Relaxed structures: Cr4GaAlC2

The amount of P in Cr4GaAlC2 was varied, by putting it in place of one C atom in cells of 32 and 16 atoms. In each cell the atoms and the lattice relaxed.

Cr4GaAlC2 (P-6m2), relaxed in PBE (VASP):
{"group": "P-6m2", "cell": {"a": 2.853, "c": 12.617}, "sites": [["Al", "1b", 0, 0, 0.5], ["C", "2i", "2/3", "1/3", 0.249], ["Cr", "2g", 0, 0, 0.1645], ["Cr", "2h", "1/3", "2/3", 0.3334], ["Ga", "1c", "1/3", "2/3", 0]]}

P substituting for C in Cr4GaAlC2 (P-6m2), 12.5% P, spin-polarized, relaxed in PBE (VASP) (doubtful):
{"group": "P3m1", "cell": {"a": 5.807, "c": 12.654}, "sites": [["Al", "1c", "2/3", "1/3", 0.5058], ["Al", "3d", 0.167, 0.334, 0.5029], ["C", "1a", 0, 0, 0.7517], ["C", "3d", 0.5001, 0.0003, 0.7511], ["C", "3d", 0.5002, 0.0005, 0.25], ["Cr", "1b", "1/3", "2/3", 0.3362], ["Cr", "1b", "1/3", "2/3", 0.6677], ["Cr", "1c", "2/3", "1/3", 0.1633], ["Cr", "1c", "2/3", "1/3", 0.8339], ["Cr", "3d", 0.1669, 0.3338, 0.8339], ["Cr", "3d", 0.1852, 0.3704, 0.1585], ["Cr", "3d", 0.3322, 0.1661, 0.669], ["Cr", "3d", 0.3586, 0.1793, 0.3391], ["Ga", "1b", "1/3", "2/3", 0.992], ["Ga", "3d", 0.3363, 0.1681, 0.9973], ["P", "1a", 0, 0, 0.2445]]}

P substituting for C in Cr4GaAlC2 (P-6m2), 25% P, spin-polarized, relaxed in PBE (VASP):
16
Lattice="2.8602 0 0 -1.4301 2.477 0 0 0 26.2668" pbc="T T T"
Cr 0 1.651 1.62
P 0 0 3.268
Cr 1.43 0.826 4.936
Al 0 1.651 6.99
Cr 1.43 0.826 9.071
C 0 0 10.132
Cr 0 1.651 11.196
Ga 1.43 0.826 13.267
Cr 0 1.651 15.339
C 0 0 16.402
Cr 1.43 0.826 17.465
Al 0 1.651 19.564
Cr 1.43 0.826 21.661
C 0 0 22.725
Cr 0 1.651 23.783
Ga 1.43 0.826 25.847
